Relaxed structures: TbRu2B2

A uniaxial stress strained TbRu2B2 along [110]. Positive strain is tensile. The atoms and the rest of the lattice relaxed, so that the only stress is the imposed one.

TbRu2B2 (I4/mmm), spin-polarized, relaxed in HSEsol:
{"group": "I4/mmm", "cell": {"a": 3.973, "c": 9.154}, "sites": [["B", "4e", 0, 0, 0.3174], ["Ru", "4d", 0, 0.5, 0.25], ["Tb", "2a", 0, 0, 0]]}

TbRu2B2 (I4/mmm), -0.5% uniaxial strain along [110], spin-polarized, relaxed in PBEsol:
{"group": "Fmmm", "cell": {"a": 5.464, "b": 5.487, "c": 9.211}, "sites": [["B", "8i", 0, 0, 0.3424], ["Ru", "8f", 0.25, 0.25, 0.25], ["Tb", "4a", 0, 0, 0]]}

TbRu2B2 (I4/mmm), -0.5% uniaxial strain along [110], spin-polarized, relaxed in r2SCAN:
{"group": "Fmmm", "cell": {"a": 5.599, "b": 5.626, "c": 9.313}, "sites": [["B", "8i", 0, 0, 0.3237], ["Ru", "8f", 0.25, 0.25, 0.25], ["Tb", "4a", 0, 0, 0]]}

TbRu2B2 (I4/mmm), -0.5% uniaxial strain along [110], spin-polarized, relaxed in HSEsol:
{"group": "Fmmm", "cell": {"a": 5.589, "b": 5.623, "c": 9.162}, "sites": [["B", "8i", 0, 0, 0.3181], ["Ru", "8f", 0.25, 0.25, 0.25], ["Tb", "4a", 0, 0, 0]]}

TbRu2B2 (I4/mmm), -1% uniaxial strain along [110], spin-polarized, relaxed in PBEsol:
{"group": "Fmmm", "cell": {"a": 5.437, "b": 5.481, "c": 9.228}, "sites": [["B", "8i", 0, 0, 0.3439], ["Ru", "8f", 0.25, 0.25, 0.25], ["Tb", "4a", 0, 0, 0]]}

TbRu2B2 (I4/mmm), -1% uniaxial strain along [110], spin-polarized, relaxed in r2SCAN:
{"group": "Fmmm", "cell": {"a": 5.571, "b": 5.621, "c": 9.326}, "sites": [["B", "8i", 0, 0, 0.3251], ["Ru", "8f", 0.25, 0.25, 0.25], ["Tb", "4a", 0, 0, 0]]}

TbRu2B2 (I4/mmm), -1% uniaxial strain along [110], spin-polarized, relaxed in HSEsol:
{"group": "Fmmm", "cell": {"a": 5.561, "b": 5.627, "c": 9.173}, "sites": [["B", "8i", 0, 0, 0.3187], ["Ru", "8f", 0.25, 0.25, 0.25], ["Tb", "4a", 0, 0, 0]]}

TbRu2B2 (I4/mmm), -1.5% uniaxial strain along [110], spin-polarized, relaxed in PBEsol:
{"group": "Fmmm", "cell": {"a": 5.41, "b": 5.477, "c": 9.246}, "sites": [["B", "8i", 0, 0, 0.3453], ["Ru", "8f", 0.25, 0.25, 0.25], ["Tb", "4a", 0, 0, 0]]}

TbRu2B2 (I4/mmm), -1.5% uniaxial strain along [110], spin-polarized, relaxed in r2SCAN:
{"group": "Fmmm", "cell": {"a": 5.543, "b": 5.601, "c": 9.342}, "sites": [["B", "8i", 0, 0, 0.3282], ["Ru", "8f", 0.25, 0.25, 0.25], ["Tb", "4a", 0, 0, 0]]}

TbRu2B2 (I4/mmm), -1.5% uniaxial strain along [110], spin-polarized, relaxed in HSEsol:
{"group": "Fmmm", "cell": {"a": 5.533, "b": 5.629, "c": 9.188}, "sites": [["B", "8i", 0, 0, 0.3195], ["Ru", "8f", 0.25, 0.25, 0.25], ["Tb", "4a", 0, 0, 0]]}

TbRu2B2 (I4/mmm), -1.5% uniaxial strain along [110], spin-polarized, relaxed in HSE06:
{"group": "Fmmm", "cell": {"a": 5.569, "b": 5.667, "c": 9.281}, "sites": [["B", "8i", 0, 0, 0.3172], ["Ru", "8f", 0.25, 0.25, 0.25], ["Tb", "4a", 0, 0, 0]]}

TbRu2B2 (I4/mmm), -1.5% uniaxial strain along [110], other dimensions held, spin-polarized, relaxed in PBEsol:
{"group": "Fmmm", "cell": {"a": 5.41, "b": 5.492, "c": 9.192}, "sites": [["B", "8i", 0, 0, 0.3454], ["Ru", "8f", 0.25, 0.25, 0.25], ["Tb", "4a", 0, 0, 0]]}

TbRu2B2 (I4/mmm), -1.5% uniaxial strain along [110], other dimensions held, spin-polarized, relaxed in r2SCAN:
{"group": "Fmmm", "cell": {"a": 5.543, "b": 5.628, "c": 9.304}, "sites": [["B", "8i", 0, 0, 0.3268], ["Ru", "8f", 0.25, 0.25, 0.25], ["Tb", "4a", 0, 0, 0]]}

TbRu2B2 (I4/mmm), -1.5% uniaxial strain along [110], other dimensions held, spin-polarized, relaxed in HSEsol:
{"group": "Fmmm", "cell": {"a": 5.533, "b": 5.617, "c": 9.144}, "sites": [["B", "8i", 0, 0, 0.3204], ["Ru", "8f", 0.25, 0.25, 0.25], ["Tb", "4a", 0, 0, 0]]}
